Relaxed structures: Fe2CO

In Fe2CO, the spins of the Fe atoms were started parallel, alternating in sign from one plane of Fe to the next, or absent. Indices refer to the conventional cell of the ordered crystal (R-3m). On the cubic axes of the simpler crystal in which C and O aren't told apart, (11-20) is of the type {110} and (10-11) is of the type {311}. The atoms, the lattice and the sizes of the moments relaxed in each state.

Fe2CO (R-3m), spins ferromagnetic, relaxed in LDA (VASP):
{"group": "R-3m", "cell": {"a": 2.855, "c": 13.963}, "sites": [["C", "3a", 0, 0, 0], ["Fe", "6c", 0, 0, 0.2645], ["O", "3b", 0, 0, 0.5]]}

Fe2CO (started in R-3m), spins alternating (11-20) planes, relaxed in LDA (VASP):
{"group": "C2/m", "cell": {"a": 5.229, "b": 2.683, "c": 5.348, "beta": 115.92}, "sites": [["C", "2a", 0, 0, 0], ["Fe", "4i", 0.0968, 0.5, 0.7963], ["O", "2c", 0, 0, 0.5]]}

Fe2CO (R-3m), no spin, relaxed in LDA (VASP):
{"group": "R-3m", "cell": {"a": 2.874, "c": 13.582}, "sites": [["C", "3a", 0, 0, 0], ["Fe", "6c", 0, 0, 0.2679], ["O", "3b", 0, 0, 0.5]]}
